Computed properties of Ti5VAu2 (P-4m2)

The starting structure is a calculated one from the Open Quantum Materials Database.

How was it computed?
The geometry is from r2SCAN (our DFT code, 500 eV cutoff) under symmetry constraints. Values from the hybrid HSE06 (our DFT code) and PBEsol (our DFT code) follow a separate relaxation.

Computing times, on virtual CPUs of a shared AMD EPYC server
Method | k-points | One run
r2SCAN (our DFT code) | 7×7×7 | 59 s on 1 CPU
PBEsol (our DFT code) | 7×7×7 | 36 s on 1 CPU
r2SCAN+D3(BJ)-ATM (our DFT code) | 7×7×7 | 36 s on 1 CPU
mBEEF (VASP) | 7×7×7 | not given
HSE06 (our DFT code) | 6×6×6 | 1.8 min on 4 CPUs
One run is the wall time to compute the 8-atom cell from scratch, at fixed geometry with those k-points, plus any analysis of its bands, orbitals and charges, which differs between methods.

The resistivity is only the part that phonons cause in a perfect, ordered crystal, by the Boltzmann equation with harmonic phonons and no thermal expansion. In tests, half of 74 compounds measured 1.1 to 2 times r2SCAN's value, or 1.2 to 2.1 times PBEsol's, in part from their defects. A quarter measured more, carbides often several times as much, and a few about a third less than was computed. Spin-orbit coupling is left out, and can matter with Au: in tests with Ta, W, Re, Ir and Pt, leaving it out put the resistivity 4 to 36% low. The mean over directions is the inverse of the mean conductivity, and is near a polycrystal's value. HSE06 tends to make a metal's bands too wide and its moments too large, so a GGA is often nearer to measurement.

Where are the atoms?
The crystal is tetragonal (P-4m2). Its primitive cell in POSCAR format:
Ti5VAu2
1.0
5.0457 0 0
0 5.0457 0
0 0 5.027
Ti V Au
5 1 2
Direct
0 0 0
0.5 0.248 0.254
0.248 0.5 0.746
0.5 0.752 0.254
0.752 0.5 0.746
0 0 0.5
0.5 0 0.7514
0 0.5 0.2486

What does the calculation predict?
Formation energy (eV/atom): r2SCAN gives −0.352, HSE06 gives −0.307, PBEsol gives −0.370
Volume per atom (Å³): r2SCAN gives 16.00, HSE06 gives 15.94, PBEsol gives 15.62
Resistivity from phonons at 300 K (mean over directions), in μΩ cm: r2SCAN gives 38.1, PBEsol gives 31.3
Bulk modulus (GPa): PBEsol gives 162

It has no band gap in r2SCAN, and the states at the Fermi level are mainly Ti d and V d. It has none in HSE06 either.

What is known of its stability?
At 0 K, r2SCAN finds no imaginary vibration in a supercell of 64 atoms.